Relaxed structures: Sn2Ge3C

Biaxial strain was applied to Sn2Ge3C in the (10-10) plane. Positive strain is tensile. Indices refer to the conventional cell of the ordered crystal (P3m1). The atoms and the rest of the lattice relaxed, so that the only stress is the imposed one.

Sn2Ge3C (P3m1), relaxed in HISS:
{"group": "P3m1", "cell": {"a": 3.933, "c": 9.788}, "sites": [["C", "1a", 0, 0, 0.773], ["Ge", "1a", 0, 0, 0.9761], ["Ge", "1c", "2/3", "1/3", 0.0632], ["Ge", "1c", "2/3", "1/3", 0.31], ["Sn", "1b", "1/3", "2/3", 0.4202], ["Sn", "1b", "1/3", "2/3", 0.7075]]}

Sn2Ge3C (P3m1), -1.2% biaxial strain in the (10-10) plane, relaxed in r2SCAN:
{"group": "Cm", "cell": {"a": 6.922, "b": 3.919, "c": 9.769, "beta": 90.29}, "sites": [["C", "2a", 0.0001, 0, 0.2277], ["Ge", "2a", 0.1647, 0.5, 0.6914], ["Ge", "2a", 0.1681, 0.5, 0.9377], ["Ge", "2a", 0.5, 0.5, 0.0241], ["Sn", "2a", 0.3335, 0, 0.2905], ["Sn", "2a", 0.3337, 0, 0.5788]]}

Sn2Ge3C (P3m1), -1.2% biaxial strain in the (10-10) plane, relaxed in PBEsol:
{"group": "Cm", "cell": {"a": 6.894, "b": 3.901, "c": 9.774, "beta": 90.31}, "sites": [["C", "2a", 0, 0, 0.2287], ["Ge", "2a", 0.0003, 0, 0.0254], ["Ge", "2a", 0.1647, 0.5, 0.692], ["Ge", "2a", 0.1685, 0.5, 0.9382], ["Sn", "2a", 0.333, 0, 0.2892], ["Sn", "2a", 0.3336, 0, 0.5766]]}

Sn2Ge3C (P3m1), -1.2% biaxial strain in the (10-10) plane, relaxed in HSE06:
{"group": "Cm", "cell": {"a": 6.91, "b": 3.912, "c": 9.755, "beta": 90.29}, "sites": [["C", "2a", 0.0002, 0, 0.228], ["Ge", "2a", 0.1644, 0.5, 0.6901], ["Ge", "2a", 0.1682, 0.5, 0.9375], ["Ge", "2a", 0.5, 0.5, 0.0241], ["Sn", "2a", 0.3336, 0, 0.5789], ["Sn", "2a", 0.3337, 0, 0.2914]]}

Sn2Ge3C (P3m1), -1.2% biaxial strain in the (10-10) plane, relaxed in HISS:
{"group": "Cm", "cell": {"a": 6.859, "b": 3.885, "c": 9.674, "beta": 90.27}, "sites": [["C", "2a", 0.0002, 0, 0.2278], ["Ge", "2a", 0.1643, 0.5, 0.6895], ["Ge", "2a", 0.1682, 0.5, 0.9369], ["Ge", "2a", 0.5, 0.5, 0.0234], ["Sn", "2a", 0.3336, 0, 0.5798], ["Sn", "2a", 0.3338, 0, 0.2926]]}

Sn2Ge3C (P3m1), +1.2% biaxial strain in the (10-10) plane, relaxed in r2SCAN:
{"group": "Cm", "cell": {"a": 6.819, "b": 4.014, "c": 10.006, "beta": 90.26}, "sites": [["C", "2a", 0.4999, 0.5, 0.2258], ["Ge", "2a", 0.3315, 0, 0.6926], ["Ge", "2a", 0.3347, 0, 0.9374], ["Ge", "2a", 0.4998, 0.5, 0.0251], ["Sn", "2a", 0.1666, 0.5, 0.2902], ["Sn", "2a", 0.1675, 0.5, 0.5789]]}

Sn2Ge3C (P3m1), +2.4% biaxial strain in the (10-10) plane, relaxed in r2SCAN:
{"group": "Cm", "cell": {"a": 6.776, "b": 4.062, "c": 10.125, "beta": 90.47}, "sites": [["C", "2a", 0.4997, 0.5, 0.2247], ["Ge", "2a", 0.3302, 0, 0.6931], ["Ge", "2a", 0.3357, 0, 0.9373], ["Ge", "2a", 0.4995, 0.5, 0.0255], ["Sn", "2a", 0.1664, 0.5, 0.2902], ["Sn", "2a", 0.1685, 0.5, 0.5793]]}

Sn2Ge3C (P3m1), +2.4% biaxial strain in the (10-10) plane, relaxed in PBEsol:
{"group": "Cm", "cell": {"a": 6.738, "b": 4.043, "c": 10.13, "beta": 90.48}, "sites": [["C", "2a", 0.4997, 0.5, 0.2256], ["Ge", "2a", 0.3304, 0, 0.6939], ["Ge", "2a", 0.3362, 0, 0.9376], ["Ge", "2a", 0.4998, 0.5, 0.0269], ["Sn", "2a", 0.1655, 0.5, 0.2891], ["Sn", "2a", 0.1683, 0.5, 0.5769]]}

Sn2Ge3C (P3m1), +2.4% biaxial strain in the (10-10) plane, relaxed in HSE06:
{"group": "Cm", "cell": {"a": 6.766, "b": 4.055, "c": 10.111, "beta": 90.49}, "sites": [["C", "2a", 0.5, 0.5, 0.2253], ["Ge", "2a", 0.3301, 0, 0.692], ["Ge", "2a", 0.3355, 0, 0.9373], ["Ge", "2a", 0.4993, 0.5, 0.0258], ["Sn", "2a", 0.1668, 0.5, 0.2908], ["Sn", "2a", 0.1683, 0.5, 0.5789]]}

Sn2Ge3C (P3m1), +2.4% biaxial strain in the (10-10) plane, relaxed in HISS:
{"group": "Cm", "cell": {"a": 6.731, "b": 4.027, "c": 10.026, "beta": 90.46}, "sites": [["C", "2a", 0.4999, 0.5, 0.225], ["Ge", "2a", 0.3304, 0, 0.691], ["Ge", "2a", 0.3351, 0, 0.9366], ["Ge", "2a", 0.4992, 0.5, 0.0248], ["Sn", "2a", 0.1673, 0.5, 0.2923], ["Sn", "2a", 0.1681, 0.5, 0.5802]]}

Sn2Ge3C (P3m1), +2.4% biaxial strain in the (10-10) plane, other dimensions held, relaxed in r2SCAN:
{"group": "Cm", "cell": {"a": 6.871, "b": 4.062, "c": 10.125, "beta": 90.0}, "sites": [["C", "2a", 0.4991, 0.5, 0.7754], ["Ge", "2a", 0.3314, 0, 0.3072], ["Ge", "2a", 0.3352, 0, 0.0625], ["Ge", "2a", 0.4998, 0.5, 0.9747], ["Sn", "2a", 0.166, 0.5, 0.7101], ["Sn", "2a", 0.1684, 0.5, 0.4201]]}

Sn2Ge3C (P3m1), +2.4% biaxial strain in the (10-10) plane, other dimensions held, relaxed in PBEsol:
{"group": "Cm", "cell": {"a": 6.839, "b": 4.043, "c": 10.13, "beta": 90.0}, "sites": [["C", "2a", 0.4991, 0.5, 0.7746], ["Ge", "2a", 0, 0, 0.9734], ["Ge", "2a", 0.3317, 0, 0.3066], ["Ge", "2a", 0.3355, 0, 0.0622], ["Sn", "2a", 0.1654, 0.5, 0.711], ["Sn", "2a", 0.1683, 0.5, 0.4222]]}

Sn2Ge3C (P3m1), +2.4% biaxial strain in the (10-10) plane, other dimensions held, relaxed in HSE06:
{"group": "Cm", "cell": {"a": 6.858, "b": 4.055, "c": 10.111, "beta": 90.0}, "sites": [["C", "2a", 0.4993, 0.5, 0.7749], ["Ge", "2a", 0.3315, 0, 0.3086], ["Ge", "2a", 0.335, 0, 0.0626], ["Ge", "2a", 0.4997, 0.5, 0.9746], ["Sn", "2a", 0.1664, 0.5, 0.7091], ["Sn", "2a", 0.1681, 0.5, 0.4202]]}

Sn2Ge3C (P3m1), +2.4% biaxial strain in the (10-10) plane, other dimensions held, relaxed in HISS:
{"group": "Cm", "cell": {"a": 6.811, "b": 4.027, "c": 10.026, "beta": 90.0}, "sites": [["C", "2a", 0.0007, 0, 0.2249], ["Ge", "2a", 0.0004, 0, 0.0246], ["Ge", "2a", 0.1651, 0.5, 0.9368], ["Ge", "2a", 0.1686, 0.5, 0.6906], ["Sn", "2a", 0.3318, 0, 0.5808], ["Sn", "2a", 0.3334, 0, 0.2923]]}
